Relaxed structures from a DFT study of N on As's site in GaAs (F-43m)

They can include metastable forms and reference structures, such as a clean host or a free molecule. Learned potentials proposed many of the starting structures, and made any amorphous part.

A periodic cell (As26Ga27N), relaxed in r2SCAN:
54
Lattice="-8.502 0 8.502 0 8.502 8.502 -8.502 8.502 0" pbc="T T T"
Ga -2.826 2.841 0.013
Ga -5.665 5.669 0.003
Ga -8.511 5.669 2.85
Ga -2.836 5.676 2.847
Ga -11.333 8.495 2.853
As -7.089 7.142 4.201
As -9.87 9.925 4.21
As -4.261 4.256 4.256
Ga -8.509 2.843 5.691
Ga -2.838 2.846 5.676
Ga -11.339 5.666 5.68
Ga -5.666 5.68 5.68
Ga -0.008 5.679 5.676
Ga -14.165 8.496 5.687
Ga -8.514 8.494 5.67
Ga -2.837 8.504 5.68
As -7.069 4.202 7.145
As -9.92 7.08 7.098
As -4.259 7.101 7.105
As -12.805 9.927 7.148
As -7.088 9.918 7.086
As -9.914 12.755 7.101
Ga -8.508 5.65 8.509
Ga -2.837 5.677 8.506
Ga -11.345 8.497 8.503
Ga -5.683 8.512 8.526
Ga -8.497 11.328 8.517
Ga -16.798 8.708 8.721
Ga -14.375 11.125 8.717
As -9.868 4.199 9.949
As -12.814 7.143 9.925
As -7.086 7.072 9.932
N -15.588 9.922 9.926
As -9.928 9.919 9.929
As -4.245 9.92 9.934
As -12.803 12.702 9.915
As -7.087 12.759 9.93
As -9.863 15.643 9.932
Ga -14.38 8.709 11.136
Ga -16.802 11.126 11.145
Ga -8.493 8.512 11.336
Ga -11.346 11.342 11.346
Ga -5.679 11.328 11.343
Ga -14.167 14.151 11.352
As -12.809 9.919 12.707
As -15.603 12.702 12.717
As -9.916 7.1 12.757
As -7.089 9.921 12.777
As -9.924 12.752 12.766
As -12.755 15.582 12.765
Ga -14.169 11.342 14.171
As -12.752 12.749 15.599
As -9.869 9.917 15.654
As -15.587 15.642 15.656

A periodic cell (As26Ga27N, charge +2), relaxed in r2SCAN:
54
Lattice="-8.502 0 8.502 0 8.502 8.502 -8.502 8.502 0" pbc="T T T"
Ga -11.335 8.497 2.877
Ga -8.332 11.165 3.026
Ga -2.982 5.828 3.091
Ga -5.427 8.262 3.15
As -4.208 4.135 4.247
As -7.14 7.046 4.275
As -9.908 9.839 4.364
Ga -5.582 5.67 5.62
Ga -2.823 8.435 5.636
Ga -5.677 0.027 5.691
Ga -11.346 5.685 5.66
Ga -8.489 8.459 5.789
Ga -11.332 11.308 5.805
Ga -5.635 11.322 5.786
Ga -8.468 14.18 5.798
As -7.094 4.27 6.909
As -9.952 7.044 7.148
As -4.239 7.078 7.075
As -12.891 9.944 7.217
As -7.065 9.894 7.15
As -9.914 12.758 7.162
Ga -8.408 5.645 8.428
Ga -2.853 5.686 8.535
Ga -11.349 8.542 8.516
Ga -5.648 8.473 8.534
Ga -8.5 11.314 8.536
Ga -5.722 14.172 8.503
Ga -8.496 0.403 8.594
Ga -6.073 2.824 8.592
N -7.785 2.119 9.508
As -9.287 3.599 9.579
As -7.067 7.042 9.93
As -12.743 7.054 9.914
As -9.93 9.913 9.938
As -4.216 9.902 9.92
As -12.879 12.711 9.887
As -7.093 12.754 9.923
As -9.884 15.72 9.897
Ga -8.471 8.504 11.291
Ga -5.678 11.308 11.28
Ga -11.375 11.368 11.267
Ga -8.54 14.2 11.257
Ga -14.153 14.161 11.38
As -7.076 9.913 12.717
As -9.982 12.813 12.665
As -9.813 7.053 12.765
As -12.724 9.974 12.789
As -12.771 15.607 12.786
As -15.513 12.741 12.859
Ga -8.543 11.377 14.007
As -9.937 9.936 15.413
As -12.71 12.784 15.643
As -15.601 15.741 15.711
Ga -11.32 11.241 16.922

A periodic cell (As26Ga27N, charge -2), relaxed in r2SCAN:
54
Lattice="-8.502 0 8.502 0 8.502 8.502 -8.502 8.502 0" pbc="T T T"
Ga -5.657 2.855 2.848
Ga -8.512 5.699 2.85
Ga -11.312 8.51 2.861
As -7.067 7.148 4.207
As -9.875 9.958 4.212
As -4.236 4.275 4.267
Ga -8.52 8.509 5.647
Ga -8.488 2.859 5.717
Ga -11.329 5.673 5.675
Ga -5.683 5.687 5.671
Ga -14.143 8.51 5.694
Ga -11.325 11.322 5.678
As -9.901 7.08 7.101
As -4.235 7.099 7.09
As -7.086 9.931 7.079
As -12.789 9.958 7.131
As -9.918 12.779 7.085
As -7.026 4.2 7.163
Ga -11.292 2.859 8.518
Ga -8.494 5.632 8.512
Ga -14.154 5.698 8.491
Ga -11.352 8.509 8.483
Ga -5.662 8.518 8.504
Ga -8.499 11.358 8.501
Ga -11.316 14.187 8.539
Ga -14.364 11.054 8.74
Ga -16.741 8.71 8.769
As -12.793 7.147 9.934
As -7.079 7.092 9.924
N -15.572 9.9 9.932
As -9.917 9.929 9.915
As -4.238 9.934 9.931
As -12.814 12.707 9.877
As -7.077 12.777 9.927
As -9.866 15.659 9.916
As -9.843 4.198 9.978
Ga -14.394 8.714 11.105
Ga -16.768 11.053 11.138
Ga -11.334 5.686 11.322
Ga -8.497 8.517 11.344
Ga -11.361 11.362 11.327
Ga -14.165 14.14 11.339
As -12.8 9.914 12.701
As -15.627 12.709 12.689
As -9.914 7.099 12.769
As -7.076 9.933 12.771
As -9.912 12.748 12.762
As -12.755 15.582 12.753
Ga -14.175 11.362 14.137
Ga -11.325 8.546 14.181
Ga -16.966 14.187 14.189
As -12.745 12.748 15.591
As -15.591 15.659 15.642
As -9.846 9.907 15.664

A periodic cell (As26Ga27N, charge -1, atomic moments summing to 0.6 μB), relaxed in r2SCAN:
54
Lattice="-8.502 0 8.502 0 8.502 8.502 -8.502 8.502 0" pbc="T T T"
Ga -8.522 5.678 2.849
Ga -2.847 5.679 2.834
Ga -11.33 8.493 2.856
As -7.085 7.141 4.2
As -9.882 9.94 4.208
As -4.258 4.256 4.258
Ga -8.501 2.845 5.709
Ga -5.681 5.68 5.67
Ga -14.16 8.493 5.69
Ga -8.528 8.493 5.655
Ga -11.34 11.329 5.675
Ga -8.5 14.179 5.681
As -9.916 7.066 7.097
As -4.258 7.097 7.095
As -12.805 9.94 7.136
As -7.095 9.919 7.074
As -9.924 12.759 7.093
As -7.042 4.195 7.154
Ga -11.312 2.844 8.516
Ga -8.508 5.626 8.509
Ga -14.168 5.677 8.495
Ga -11.356 8.494 8.487
Ga -5.685 8.511 8.515
Ga -8.506 11.331 8.509
Ga -11.335 14.18 8.517
Ga -16.781 8.7 8.739
Ga -14.377 11.078 8.724
As -12.814 7.142 9.928
As -7.092 7.071 9.926
N -15.589 9.903 9.927
As -9.939 9.919 9.922
As -4.246 9.919 9.929
As -12.819 12.698 9.882
As -7.092 12.763 9.925
As -9.871 15.647 9.917
As -9.864 4.194 9.973
Ga -14.401 8.707 11.112
Ga -16.796 11.079 11.138
Ga -8.502 8.511 11.335
Ga -11.371 11.349 11.336
Ga -5.679 11.332 11.341
Ga -14.176 14.131 11.342
As -12.818 9.904 12.697
As -15.637 12.7 12.698
As -9.924 7.097 12.76
As -7.089 9.919 12.776
As -9.923 12.736 12.763
As -12.766 15.57 12.754
Ga -14.183 11.349 14.144
Ga -11.343 8.521 14.177
Ga -11.343 14.159 14.176
As -12.758 12.736 15.595
As -15.602 15.645 15.648
As -9.862 9.898 15.659

A periodic cell (As63Ga64N), relaxed in r2SCAN:
128
Lattice="-11.336 0 11.336 0 11.336 11.336 -11.336 11.336 0" pbc="T T T"
Ga -11.34 8.512 2.837
Ga -5.7 8.533 2.834
Ga -14.159 11.328 2.838
As -4.25 4.245 4.243
As -7.092 7.083 4.242
As -9.919 9.986 4.182
As -12.685 12.751 4.182
Ga -2.801 2.835 5.634
Ga -8.501 8.534 5.634
Ga -5.702 11.336 5.634
Ga -11.337 5.671 5.673
Ga -5.668 5.668 5.666
Ga -2.835 8.502 5.668
Ga -17 11.336 5.671
Ga -11.341 11.33 5.657
As -7.093 4.246 7.084
As -9.907 7.082 7.084
As -4.251 7.083 7.085
As -12.753 9.917 7.083
As -7.092 9.926 7.083
As -15.587 12.762 7.084
As -9.919 12.75 7.078
As -12.745 15.581 7.083
Ga -11.34 2.835 8.509
Ga -5.701 2.837 8.533
Ga -8.504 5.632 8.537
Ga -17.005 8.501 8.502
Ga -11.334 8.496 8.497
Ga -5.668 8.503 8.501
Ga -0.002 8.534 8.534
Ga -19.831 11.329 8.511
Ga -14.173 11.336 8.497
Ga -8.509 11.34 8.505
Ga -2.799 11.337 8.536
Ga -11.329 14.163 8.504
Ga -14.169 17.002 8.502
As -12.755 7.083 9.917
As -7.089 7.082 9.922
As -15.587 9.917 9.918
As -9.924 9.915 9.918
As -4.25 9.925 9.923
As -12.755 12.749 9.916
As -7.084 12.757 9.916
As -15.588 15.581 9.925
As -9.912 15.588 9.915
As -12.745 18.419 9.925
As -9.925 4.179 9.989
As -18.487 12.753 9.984
Ga -14.163 2.834 11.331
Ga -5.704 5.632 11.337
Ga -16.999 5.671 11.335
Ga -11.339 5.662 11.331
Ga -19.835 8.513 11.332
Ga -14.174 8.496 11.337
Ga -8.505 8.504 11.339
Ga -2.802 8.534 11.333
Ga -17.014 11.33 11.329
Ga -11.337 11.336 11.336
Ga -5.672 11.34 11.341
Ga -14.168 14.163 11.342
Ga -8.502 14.17 11.336
Ga -11.329 16.998 11.341
Ga -22.458 11.547 11.548
Ga -20.05 13.955 11.548
As -12.683 4.18 12.744
As -12.754 9.916 12.748
As -7.082 15.589 12.748
As -15.587 18.419 12.741
As -15.586 7.082 12.763
As -9.918 7.083 12.752
As -7.084 9.916 12.758
As -18.487 9.985 12.752
As -15.593 12.75 12.751
As -4.246 12.748 12.754
N -21.254 12.753 12.751
As -9.919 12.753 12.752
As -18.491 15.516 12.758
As -12.755 15.588 12.757
As -9.919 18.427 12.751
As -12.685 21.321 12.75
Ga -20.051 11.547 13.954
Ga -22.461 13.957 13.956
Ga -14.134 5.632 14.168
Ga -11.331 8.504 14.165
Ga -14.166 11.341 14.163
Ga -8.502 11.336 14.17
Ga -17.013 14.171 14.173
Ga -11.336 14.17 14.17
Ga -5.671 14.163 14.163
Ga -19.834 16.997 14.174
Ga -14.175 17.006 14.17
Ga -8.509 16.999 14.162
Ga -17 19.832 14.167
As -18.491 12.752 15.516
As -21.249 15.516 15.516
As -12.748 7.083 15.581
As -15.588 9.926 15.58
As -9.914 9.917 15.588
As -7.083 12.748 15.589
As -12.755 12.757 15.588
As -15.59 15.585 15.587
As -9.924 15.589 15.59
As -18.419 18.419 15.588
As -12.751 18.422 15.584
As -15.587 21.252 15.586
Ga -11.334 5.632 16.967
Ga -11.33 11.341 17
Ga -19.833 14.171 16.995
Ga -14.174 14.168 17.008
Ga -8.509 14.163 17.001
Ga -17.002 17.005 17.005
Ga -19.84 19.832 17.007
Ga -14.169 19.836 17.002
As -12.748 9.926 18.42
As -15.586 12.741 18.42
As -9.917 12.749 18.426
As -18.418 15.585 18.418
As -12.754 15.586 18.424
As -21.267 18.419 18.42
As -15.588 18.424 18.419
As -18.42 21.252 18.42
Ga -16.998 14.168 19.834
Ga -19.837 17.007 19.832
Ga -14.172 17.007 19.834
As -12.682 12.754 21.324
As -15.582 15.587 21.253
As -18.423 18.422 21.256
As -21.255 21.322 21.32

A periodic cell (As63Ga64N, charge -2), relaxed in r2SCAN:
128
Lattice="-11.336 0 11.336 0 11.336 11.336 -11.336 11.336 0" pbc="T T T"
Ga -5.657 2.827 2.831
Ga -8.506 5.674 2.83
Ga -11.344 8.526 2.84
Ga -14.148 11.327 2.841
As -4.24 4.247 4.248
As -7.085 7.09 4.246
As -9.902 9.983 4.184
As -12.687 12.763 4.181
Ga -8.518 8.531 5.633
Ga -11.346 11.328 5.641
Ga -14.136 14.149 5.631
Ga -8.506 2.827 5.679
Ga -11.337 5.67 5.675
Ga -5.67 5.665 5.666
Ga -16.999 11.334 5.672
As -7.086 4.245 7.091
As -9.91 7.082 7.085
As -4.251 7.084 7.082
As -12.751 9.916 7.081
As -7.088 9.919 7.075
As -9.919 12.749 7.065
As -15.586 12.759 7.085
As -12.752 15.583 7.073
Ga -11.342 2.834 8.534
Ga -8.518 5.629 8.535
Ga -2.836 5.666 8.502
Ga -11.339 8.492 8.498
Ga -5.671 8.503 8.504
Ga -19.834 11.326 8.525
Ga -14.176 11.332 8.494
Ga -8.508 11.338 8.493
Ga -17.041 14.15 8.535
Ga -11.334 14.164 8.489
As -12.749 7.074 9.922
As -7.088 7.073 9.921
As -15.589 9.917 9.919
As -9.918 9.913 9.915
As -4.242 9.919 9.921
As -7.083 12.749 9.915
As -12.756 12.753 9.915
As -15.596 15.58 9.917
As -9.922 15.586 9.914
As -12.75 18.426 9.917
As -9.901 4.179 9.987
As -18.488 12.76 9.983
Ga -14.139 2.837 11.332
Ga -11.343 5.633 11.333
Ga -16.996 5.67 11.334
Ga -19.832 8.526 11.328
Ga -14.174 8.49 11.333
Ga -8.509 8.49 11.34
Ga -17.03 11.327 11.329
Ga -11.339 11.331 11.332
Ga -5.661 11.339 11.341
Ga -14.182 14.164 11.338
Ga -8.5 14.172 11.332
Ga -11.333 17.013 11.339
Ga -17.039 16.965 11.35
Ga -14.137 19.867 11.35
Ga -22.437 11.558 11.566
Ga -20.067 13.926 11.564
As -7.085 9.914 12.75
N -21.251 12.733 12.746
As -18.49 15.515 12.735
As -12.755 15.585 12.747
As -15.589 18.417 12.742
As -12.688 21.319 12.735
As -12.684 4.177 12.771
As -15.586 7.081 12.761
As -9.919 7.062 12.751
As -12.754 9.913 12.751
As -18.486 9.981 12.766
As -15.604 12.749 12.751
As -9.92 12.752 12.75
As -4.232 12.75 12.75
As -7.081 15.585 12.754
As -9.918 18.435 12.752
Ga -20.068 11.557 13.933
Ga -22.436 13.924 13.932
Ga -14.134 5.63 14.151
Ga -17.036 8.533 14.153
Ga -11.332 8.489 14.164
Ga -14.178 11.338 14.165
Ga -8.501 11.332 14.17
Ga -17.036 14.171 14.175
Ga -11.34 14.173 14.173
Ga -19.836 16.972 14.174
Ga -14.177 17.005 14.168
Ga -17.003 19.83 14.17
As -18.491 12.729 15.518
As -21.273 15.514 15.516
As -12.75 7.073 15.583
As -15.593 9.918 15.581
As -9.919 9.914 15.586
As -12.753 12.749 15.587
As -7.085 12.752 15.586
As -15.591 15.579 15.582
As -9.916 15.585 15.589
As -18.424 18.412 15.582
As -12.752 18.42 15.584
As -15.587 21.252 15.584
Ga -14.168 8.503 17.001
Ga -17.036 11.348 16.968
Ga -11.332 11.338 17.013
Ga -19.836 14.173 16.973
Ga -14.176 14.167 17.01
Ga -22.655 16.966 16.966
Ga -17.008 16.999 17.002
Ga -19.838 19.827 17.006
Ga -14.172 19.836 17.004
As -12.749 9.918 18.427
As -15.588 12.741 18.421
As -9.92 12.75 18.437
As -18.425 15.579 18.415
As -12.749 15.579 18.425
As -21.265 18.417 18.419
As -15.586 18.414 18.419
As -18.423 21.253 18.42
Ga -16.999 14.169 19.832
Ga -19.837 17.007 19.829
Ga -14.17 16.998 19.841
Ga -17.005 19.835 19.836
Ga -14.135 11.349 19.87
Ga -22.656 19.87 19.87
As -12.686 12.728 21.323
As -15.582 15.578 21.258
As -18.423 18.42 21.255
As -21.269 21.318 21.32

A periodic cell (As63Ga64N, charge -1, atomic moments summing to 0.6 μB), relaxed in r2SCAN:
128
Lattice="-11.336 0 11.336 0 11.336 11.336 -11.336 11.336 0" pbc="T T T"
Ga -5.665 2.833 2.831
Ga -11.34 8.52 2.839
Ga -14.149 11.327 2.837
As -4.243 4.252 4.243
As -7.089 7.093 4.246
As -9.905 9.984 4.179
As -12.688 12.758 4.187
Ga -8.513 8.535 5.634
Ga -11.34 11.324 5.647
Ga -14.139 14.161 5.633
Ga -11.337 5.672 5.676
Ga -5.67 5.667 5.664
Ga -16.999 11.334 5.673
As -7.091 4.252 7.091
As -9.907 7.082 7.085
As -4.251 7.085 7.083
As -12.751 9.916 7.084
As -7.086 9.923 7.073
As -9.923 12.75 7.075
As -15.587 12.761 7.086
As -12.748 15.586 7.074
Ga -11.34 2.833 8.519
Ga -8.516 5.631 8.539
Ga -2.833 5.667 8.501
Ga -11.334 8.492 8.498
Ga -5.669 8.505 8.5
Ga -19.835 11.326 8.522
Ga -14.176 11.332 8.497
Ga -8.504 11.339 8.494
Ga -17.039 14.161 8.534
Ga -11.334 14.167 8.497
As -12.752 7.078 9.92
As -7.086 7.077 9.917
As -15.587 9.915 9.922
As -9.919 9.918 9.915
As -4.242 9.924 9.917
As -12.755 12.75 9.915
As -7.083 12.756 9.914
As -15.595 15.585 9.922
As -9.916 15.589 9.915
As -12.749 18.428 9.921
As -9.913 4.177 9.986
As -18.484 12.756 9.983
Ga -14.152 2.833 11.333
Ga -11.34 5.645 11.334
Ga -16.996 5.673 11.333
Ga -19.832 8.52 11.331
Ga -14.174 8.491 11.338
Ga -8.504 8.496 11.336
Ga -17.024 11.324 11.333
Ga -11.338 11.333 11.334
Ga -5.663 11.339 11.335
Ga -14.173 14.167 11.337
Ga -8.501 14.171 11.334
Ga -17.042 16.968 11.347
Ga -11.332 17.007 11.338
Ga -14.138 19.872 11.344
Ga -22.443 11.556 11.562
Ga -20.058 13.938 11.556
As -15.595 12.749 12.748
As -18.486 15.513 12.746
As -7.083 15.591 12.748
As -15.587 18.418 12.74
As -12.683 21.318 12.74
As -12.686 4.177 12.759
As -15.589 7.082 12.763
As -9.92 7.077 12.753
As -12.757 9.917 12.752
As -7.083 9.917 12.751
As -18.491 9.983 12.766
N -21.252 12.746 12.75
As -4.245 12.75 12.756
As -9.919 12.752 12.752
As -12.756 15.59 12.754
As -9.919 18.43 12.752
Ga -20.065 11.558 13.938
Ga -22.45 13.938 13.947
Ga -14.133 5.633 14.153
Ga -17.036 8.535 14.158
Ga -11.336 8.496 14.169
Ga -14.176 11.338 14.168
Ga -8.501 11.332 14.171
Ga -17.022 14.168 14.174
Ga -11.338 14.171 14.171
Ga -19.837 16.98 14.172
Ga -14.177 17.008 14.171
Ga -8.505 17.007 14.166
Ga -17 19.829 14.167
As -18.494 12.74 15.514
As -21.262 15.512 15.521
As -12.754 7.076 15.585
As -15.598 9.924 15.585
As -9.92 9.917 15.589
As -12.757 12.755 15.589
As -7.083 12.751 15.588
As -15.589 15.581 15.584
As -9.923 15.591 15.588
As -18.423 18.414 15.584
As -12.751 18.421 15.584
As -15.585 21.253 15.584
Ga -14.17 8.506 17.001
Ga -11.336 11.339 17.009
Ga -17.04 11.352 16.966
Ga -19.833 14.169 16.985
Ga -14.178 14.166 17.012
Ga -8.505 14.169 17.006
Ga -22.659 16.97 16.965
Ga -17.004 16.999 17.004
Ga -19.841 19.828 17.008
Ga -14.169 19.834 17.004
As -12.754 9.924 18.429
As -15.587 12.737 18.422
As -9.915 12.75 18.426
As -18.423 15.581 18.418
As -12.752 15.581 18.422
As -21.267 18.418 18.422
As -15.587 18.418 18.421
As -18.423 21.252 18.422
Ga -16.996 14.167 19.83
Ga -19.836 17.008 19.83
Ga -14.171 16.999 19.838
Ga -17.004 19.835 19.839
Ga -14.131 11.353 19.875
Ga -22.662 19.873 19.869
As -12.68 12.744 21.328
As -15.585 15.581 21.256
As -18.423 18.421 21.256
As -21.267 21.317 21.324

A periodic cell (As26Ga27N), relaxed in HSE06:
54
Lattice="-8.502 0 8.502 0 8.502 8.502 -8.502 8.502 0" pbc="T T T"
Ga -2.826 2.841 0.013
Ga -5.665 5.669 0.003
Ga -8.511 5.669 2.85
Ga -2.836 5.676 2.847
Ga -11.333 8.495 2.853
As -7.089 7.142 4.201
As -9.87 9.925 4.21
As -4.261 4.256 4.256
Ga -8.509 2.843 5.691
Ga -2.838 2.846 5.676
Ga -11.339 5.666 5.68
Ga -5.666 5.68 5.68
Ga -0.008 5.679 5.676
Ga -14.165 8.496 5.687
Ga -8.514 8.494 5.67
Ga -2.837 8.504 5.68
As -7.069 4.202 7.145
As -9.92 7.08 7.098
As -4.259 7.101 7.105
As -12.805 9.927 7.148
As -7.088 9.918 7.086
As -9.914 12.755 7.101
Ga -8.508 5.65 8.509
Ga -2.837 5.677 8.506
Ga -11.345 8.497 8.503
Ga -5.683 8.512 8.526
Ga -8.497 11.328 8.517
Ga -16.798 8.708 8.721
Ga -14.375 11.125 8.717
As -9.868 4.199 9.949
As -12.814 7.143 9.925
As -7.086 7.072 9.932
N -15.588 9.922 9.926
As -9.928 9.919 9.929
As -4.245 9.92 9.934
As -12.803 12.702 9.915
As -7.087 12.759 9.93
As -9.863 15.643 9.932
Ga -14.38 8.709 11.136
Ga -16.802 11.126 11.145
Ga -8.493 8.512 11.336
Ga -11.346 11.342 11.346
Ga -5.679 11.328 11.343
Ga -14.167 14.151 11.352
As -12.809 9.919 12.707
As -15.603 12.702 12.717
As -9.916 7.1 12.757
As -7.089 9.921 12.777
As -9.924 12.752 12.766
As -12.755 15.582 12.765
Ga -14.169 11.342 14.171
As -12.752 12.749 15.599
As -9.869 9.917 15.654
As -15.587 15.642 15.656

A periodic cell (As26Ga27N, charge -1, net moment 1 μB), relaxed in HSE06:
54
Lattice="-8.502 0 8.502 0 8.502 8.502 -8.502 8.502 0" pbc="T T T"
Ga -5.675 2.834 2.841
Ga -8.518 5.677 2.848
Ga -2.844 5.676 2.832
Ga -11.329 8.496 2.855
As -7.086 7.138 4.204
As -9.883 9.936 4.211
As -4.256 4.257 4.259
Ga -8.503 2.843 5.701
Ga -5.682 5.675 5.671
Ga -14.161 8.495 5.69
Ga -8.526 8.495 5.656
Ga -11.341 11.327 5.675
Ga -8.499 14.176 5.678
As -9.919 7.072 7.095
As -4.256 7.093 7.091
As -12.803 9.936 7.135
As -7.096 9.918 7.081
As -9.926 12.759 7.09
As -7.056 4.195 7.151
Ga -11.319 2.842 8.515
Ga -8.509 5.635 8.508
Ga -14.169 5.677 8.498
Ga -11.356 8.495 8.49
Ga -5.68 8.508 8.511
Ga -8.509 11.336 8.506
Ga -11.337 14.176 8.517
Ga -16.782 8.702 8.739
Ga -14.379 11.077 8.726
As -12.811 7.138 9.927
As -7.091 7.078 9.926
N -15.589 9.899 9.928
As -9.932 9.918 9.92
As -4.251 9.918 9.93
As -12.816 12.699 9.894
As -7.092 12.759 9.925
As -9.874 15.641 9.921
As -9.867 4.194 9.96
Ga -14.4 8.707 11.114
Ga -16.796 11.078 11.136
Ga -8.505 8.508 11.339
Ga -11.364 11.346 11.336
Ga -14.176 14.139 11.343
As -12.816 9.909 12.701
As -15.626 12.699 12.701
As -9.925 7.093 12.761
As -7.087 9.918 12.769
As -9.924 12.741 12.761
As -12.763 15.574 12.756
Ga -11.343 8.52 14.176
Ga -14.182 11.346 14.152
Ga -11.342 14.162 14.176
As -12.758 12.741 15.594
As -15.599 15.64 15.646
As -9.867 9.906 15.653

A periodic cell (As26Ga27N, charge -2), relaxed in HSE06:
54
Lattice="-8.502 0 8.502 0 8.502 8.502 -8.502 8.502 0" pbc="T T T"
Ga -5.663 2.849 2.841
Ga -8.512 5.706 2.853
Ga -11.304 8.509 2.863
As -7.062 7.154 4.21
As -9.873 9.972 4.211
As -4.24 4.266 4.264
Ga -8.524 8.511 5.644
Ga -8.487 2.862 5.731
Ga -11.332 5.669 5.671
Ga -5.679 5.69 5.667
Ga -14.141 8.508 5.705
Ga -11.323 11.323 5.681
As -9.901 7.075 7.099
As -4.242 7.103 7.097
As -7.075 9.936 7.064
As -12.791 9.972 7.132
As -9.91 12.774 7.091
As -7.005 4.205 7.161
Ga -11.276 2.862 8.518
Ga -8.495 5.618 8.509
Ga -14.151 5.706 8.49
Ga -11.354 8.511 8.478
Ga -5.668 8.521 8.512
Ga -8.496 11.345 8.505
Ga -11.312 14.19 8.534
Ga -14.367 11.05 8.743
Ga -16.742 8.714 8.769
As -7.077 7.074 9.927
As -12.791 7.155 9.939
N -15.573 9.896 9.932
As -9.936 9.937 9.927
As -4.226 9.935 9.927
As -12.811 12.711 9.857
As -7.081 12.783 9.922
As -9.862 15.662 9.907
As -9.845 4.204 9.999
Ga -14.398 8.714 11.102
Ga -16.767 11.049 11.133
Ga -11.339 5.69 11.327
Ga -8.491 8.522 11.337
Ga -11.381 11.371 11.337
Ga -14.161 14.122 11.343
As -12.801 9.894 12.701
As -15.648 12.711 12.691
As -12.759 15.584 12.749
As -9.906 7.103 12.761
As -7.077 9.935 12.781
As -9.907 12.744 12.763
Ga -14.168 11.37 14.121
Ga -11.327 8.536 14.178
Ga -16.97 14.189 14.191
As -12.744 12.743 15.597
As -15.602 15.661 15.646
As -9.85 9.891 15.657

A periodic cell (As26Ga27N, charge +2), relaxed in HSE06:
54
Lattice="-8.502 0 8.502 0 8.502 8.502 -8.502 8.502 0" pbc="T T T"
Ga -11.33 8.485 2.877
Ga -8.331 11.163 3.023
Ga -3.003 5.848 3.113
Ga -5.42 8.257 3.161
As -4.205 4.122 4.249
As -7.148 7.046 4.28
As -9.917 9.851 4.354
Ga -5.578 5.667 5.618
Ga -2.826 8.426 5.632
Ga -14.176 8.522 5.703
Ga -8.499 8.468 5.783
Ga -11.332 11.3 5.814
Ga -5.64 11.33 5.783
Ga -8.462 14.178 5.807
As -7.084 4.268 6.911
As -9.954 7.045 7.149
As -4.241 7.077 7.084
As -7.065 9.894 7.147
As -12.901 9.955 7.224
As -9.917 12.76 7.16
Ga -8.402 5.645 8.423
Ga -2.821 11.234 8.412
Ga -5.647 8.476 8.54
Ga -11.349 8.552 8.509
Ga -8.5 11.316 8.531
Ga -11.351 14.187 8.539
Ga -5.728 14.171 8.498
Ga -8.496 0.404 8.598
Ga -6.074 2.824 8.601
N -7.78 2.112 9.513
As -9.275 3.584 9.558
As -7.064 7.036 9.932
As -12.745 7.059 9.905
As -9.931 9.92 9.936
As -4.205 9.9 9.927
As -12.881 12.713 9.872
As -7.098 12.758 9.925
As -9.88 15.724 9.882
Ga -8.468 8.509 11.286
Ga -5.681 11.304 11.276
Ga -11.378 11.376 11.26
Ga -8.547 14.205 11.254
Ga -14.146 14.154 11.378
As -7.07 9.907 12.725
As -9.976 12.808 12.667
As -9.799 7.052 12.765
As -12.719 9.984 12.792
As -12.775 15.608 12.786
As -15.523 12.747 12.854
Ga -8.539 11.372 14.014
Ga -11.344 14.187 14.157
As -9.937 9.924 15.413
As -12.708 12.79 15.641
As -15.612 15.747 15.72

A periodic cell (As26Ga27N), relaxed in DD-RSH-CAM:
54
Lattice="-8.502 0 8.502 0 8.502 8.502 -8.502 8.502 0" pbc="T T T"
Ga -8.51 5.674 2.849
Ga -2.835 5.676 2.849
Ga -11.328 8.496 2.852
As -7.085 7.141 4.204
As -9.868 9.929 4.208
As -4.258 4.253 4.256
Ga -8.506 2.841 5.692
Ga -2.837 2.845 5.678
Ga -11.338 5.666 5.679
Ga -5.666 5.675 5.68
Ga -0.007 5.674 5.676
Ga -14.165 8.496 5.691
Ga -8.512 8.497 5.668
Ga -2.837 8.507 5.679
As -7.071 4.2 7.149
As -9.92 7.082 7.096
As -4.258 7.098 7.1
As -7.087 9.919 7.088
As -9.916 12.755 7.101
As -12.807 9.93 7.15
Ga -11.328 2.839 8.512
Ga -14.168 5.674 8.507
Ga -8.508 5.653 8.509
Ga -2.839 5.675 8.508
Ga -11.347 8.497 8.504
Ga -5.68 8.511 8.523
Ga -8.499 11.33 8.517
Ga -16.792 8.713 8.726
Ga -14.382 11.121 8.723
As -9.87 4.199 9.944
As -12.812 7.143 9.931
As -7.086 7.076 9.932
N -15.589 9.922 9.929
As -9.928 9.919 9.929
As -4.246 9.919 9.934
As -12.807 12.699 9.916
As -7.088 12.759 9.93
As -9.863 15.644 9.925
Ga -14.385 8.712 11.133
Ga -16.799 11.124 11.138
Ga -8.495 8.511 11.339
Ga -11.348 11.343 11.349
Ga -5.677 11.33 11.343
Ga -14.166 14.154 11.352
As -12.811 9.915 12.706
As -15.602 12.7 12.712
As -9.917 7.098 12.76
As -7.086 9.919 12.774
As -9.919 12.752 12.764
As -12.755 15.585 12.766
Ga -14.169 11.343 14.17
As -12.755 12.752 15.6
As -9.865 9.914 15.655
As -15.594 15.642 15.656
